Relaxed structures: TiTaW2

In TiTaW2, every Ti atom was replaced by Cu or Mo. Each began in the structure of TiTaW2, and the atoms and the lattice relaxed within its symmetry.

TiTaW2 (P4mm), relaxed in PBEsol (our DFT code):
{"group": "P4mm", "cell": {"a": 3.159, "c": 6.472}, "sites": [["Ta", "1a", 0, 0, 0.0053], ["Ti", "1b", 0.5, 0.5, 0.7423], ["W", "1a", 0, 0, 0.4936], ["W", "1b", 0.5, 0.5, 0.2589]]}

TiTaW2 (P4mm), relaxed in optB88-vdW (VASP):
{"group": "P4mm", "cell": {"a": 3.189, "c": 6.535}, "sites": [["Ta", "1a", 0, 0, 0.005], ["Ti", "1b", 0.5, 0.5, 0.7423], ["W", "1a", 0, 0, 0.4938], ["W", "1b", 0.5, 0.5, 0.259]]}

CuTaW2 (P4mm), relaxed in optB88-vdW (VASP):
{"group": "P4mm", "cell": {"a": 3.242, "c": 5.951}, "sites": [["Cu", "1b", 0.5, 0.5, 0.7482], ["Ta", "1a", 0, 0, 0.9899], ["W", "1a", 0, 0, 0.504], ["W", "1b", 0.5, 0.5, 0.2578]]}

CuTaW2 (P4mm), relaxed in r2SCAN (our DFT code):
{"group": "P4mm", "cell": {"a": 3.219, "c": 5.932}, "sites": [["Cu", "1b", 0.5, 0.5, 0.7478], ["Ta", "1a", 0, 0, 0.9895], ["W", "1a", 0, 0, 0.5042], ["W", "1b", 0.5, 0.5, 0.2585]]}

CuTaW2 (P4mm), relaxed in PBE (CP2K):
{"group": "P4mm", "cell": {"a": 3.234, "c": 5.967}, "sites": [["Cu", "1b", 0.5, 0.5, 0.7483], ["Ta", "1a", 0, 0, 0.991], ["W", "1a", 0, 0, 0.5026], ["W", "1b", 0.5, 0.5, 0.2581]]}

MoTaW2 (P4mm), relaxed in PBEsol (our DFT code):
{"group": "P4mm", "cell": {"a": 3.171, "c": 6.364}, "sites": [["Mo", "1b", 0.5, 0.5, 0.7455], ["Ta", "1a", 0, 0, 0.9985], ["W", "1a", 0, 0, 0.5009], ["W", "1b", 0.5, 0.5, 0.255]]}

MoTaW2 (P4mm), relaxed in optB88-vdW (VASP):
{"group": "P4mm", "cell": {"a": 3.203, "c": 6.426}, "sites": [["Mo", "1b", 0.5, 0.5, 0.7455], ["Ta", "1a", 0, 0, 0.9986], ["W", "1a", 0, 0, 0.5008], ["W", "1b", 0.5, 0.5, 0.255]]}

MoTaW2 (P4mm), relaxed in PBE (CP2K):
{"group": "P4mm", "cell": {"a": 3.196, "c": 6.418}, "sites": [["Mo", "1b", 0.5, 0.5, 0.7453], ["Ta", "1a", 0, 0, 0.9988], ["W", "1a", 0, 0, 0.5007], ["W", "1b", 0.5, 0.5, 0.2552]]}

MoTaW2 (P4mm), held on the lattice of TiTaW2, relaxed in PBEsol (our DFT code):
{"group": "P4mm", "cell": {"a": 3.159, "c": 6.472}, "sites": [["Mo", "1b", 0.5, 0.5, 0.745], ["Ta", "1a", 0, 0, 0.9986], ["W", "1a", 0, 0, 0.501], ["W", "1b", 0.5, 0.5, 0.2555]]}

MoTaW2 (P4mm), held on the lattice of TiTaW2, relaxed in optB88-vdW (VASP):
{"group": "P4mm", "cell": {"a": 3.189, "c": 6.535}, "sites": [["Mo", "1b", 0.5, 0.5, 0.745], ["Ta", "1a", 0, 0, 0.9986], ["W", "1a", 0, 0, 0.5009], ["W", "1b", 0.5, 0.5, 0.2555]]}

MoTaW2 (P4mm), held on the lattice of TiTaW2, relaxed in r2SCAN (our DFT code):
{"group": "P4mm", "cell": {"a": 3.177, "c": 6.549}, "sites": [["Mo", "1b", 0.5, 0.5, 0.7442], ["Ta", "1a", 0, 0, 0.9988], ["W", "1a", 0, 0, 0.5008], ["W", "1b", 0.5, 0.5, 0.2562]]}

MoTaW2 (P4mm), held on the lattice of TiTaW2, relaxed in PBE (CP2K):
{"group": "P4mm", "cell": {"a": 3.188, "c": 6.548}, "sites": [["Mo", "1b", 0.5, 0.5, 0.7446], ["Ta", "1a", 0, 0, 0.9989], ["W", "1a", 0, 0, 0.5006], ["W", "1b", 0.5, 0.5, 0.2558]]}
